Relaxed structures: SnSi5Ge6

In SnSi5Ge6, one Si atom in 10 (site 2 of 3) was replaced by B or Al. All runs used one cell of 24 atoms, in which the atoms and the lattice relaxed.

B substituting for Si (site 2 of 3) in SnSi5Ge6 (Pmm2), 1 in 10, relaxed in PBEsol (GPAW):
24
Lattice="0.0036 -5.596 -3.9135 0.0036 -5.596 3.9135 -11.8597 0.0078 0" pbc="T T T"
Si -7.802 -8.387 -1.957
Sn -0.021 -8.369 -1.957
Ge -9.702 -6.957 -1.957
Ge -5.894 -6.942 -1.957
Ge -2.178 -6.929 -1.957
Ge -3.992 -3.998 -0.197
Ge -0.03 -10.063 0.002
Ge -7.817 -9.779 -0.003
Si -9.781 -5.593 0.008
Si -5.841 -5.579 0.023
Si -2.16 -5.583 0.024
Ge -0.034 -4.467 -0.002
Ge -7.821 -4.183 0.003
Ge -3.988 -9.594 0.197
Si -7.737 -8.378 1.957
B -4.022 -8.372 1.957
Sn -0.091 -8.343 1.957
Ge -5.69 -7.065 1.957
Ge -9.696 -6.989 1.957
Ge -2.387 -7.043 1.957
Si -4.028 -2.836 1.957
Si -9.781 -5.593 3.906
Si -5.841 -5.579 3.89
Si -2.16 -5.583 3.889

Al substituting for Si (site 2 of 3) in SnSi5Ge6 (Pmm2), 1 in 10, relaxed in PBEsol (GPAW):
24
Lattice="-0.0005 -5.6839 -3.9956 -0.0005 -5.6839 3.9956 -11.9702 -0.0012 0" pbc="T T T"
Si -9.88 -5.679 -3.991
Si -7.905 -8.521 -1.998
Sn -0.01 -8.524 -1.998
Ge -9.81 -7.057 -1.998
Ge -5.971 -7.073 -1.998
Ge -2.178 -7.054 -1.998
Al -4.065 -2.863 -1.998
Ge -11.969 -10.157 0.015
Ge -7.942 -9.896 0.01
Ge -4.027 -9.945 -0.025
Si -9.88 -5.679 -0.005
Si -5.994 -5.678 0.016
Si -2.077 -5.698 0.017
Ge -11.968 -4.473 -0.015
Ge -4.026 -4.261 0.025
Ge -7.941 -4.212 -0.01
Sn -11.957 -8.503 1.998
Si -7.93 -8.508 1.998
Ge -6.028 -7.055 1.998
Ge -9.81 -7.033 1.998
Ge -2.129 -7.045 1.998
Si -4.059 -2.877 1.998
Si -5.994 -5.678 3.98
Si -2.077 -5.698 3.978
